Relaxed structures: LuMn2Ge2

In LuMn2Ge2, every Ge atom was replaced by Si or Sn. Each began in the structure of LuMn2Ge2, and the atoms and the lattice relaxed within its symmetry.

LuMn2Ge2 (I4/mmm), spin-polarized, relaxed in r2SCAN (VASP):
{"group": "I4/mmm", "cell": {"a": 4.022, "c": 10.892}, "sites": [["Ge", "4e", 0, 0, 0.3879], ["Lu", "2a", 0, 0, 0], ["Mn", "4d", 0, 0.5, 0.25]]}

LuMn2Si2 (I4/mmm), spin-polarized, relaxed in r2SCAN (VASP):
{"group": "I4/mmm", "cell": {"a": 3.828, "c": 10.416}, "sites": [["Lu", "2a", 0, 0, 0], ["Mn", "4d", 0, 0.5, 0.25], ["Si", "4e", 0, 0, 0.3847]]}

LuMn2Sn2 (I4/mmm), held on the lattice of LuMn2Ge2, spin-polarized, relaxed in r2SCAN (VASP):
{"group": "I4/mmm", "cell": {"a": 4.022, "c": 10.891}, "sites": [["Lu", "2a", 0, 0, 0], ["Mn", "4d", 0, 0.5, 0.25], ["Sn", "4e", 0, 0, 0.3832]]}

LuMn2Sn2 (I4/mmm), held on the lattice of LuMn2Ge2, spin-polarized, relaxed in PBEsol (VASP):
{"group": "I4/mmm", "cell": {"a": 3.839, "c": 10.614}, "sites": [["Lu", "2a", 0, 0, 0], ["Mn", "4d", 0, 0.5, 0.25], ["Sn", "4e", 0, 0, 0.3828]]}
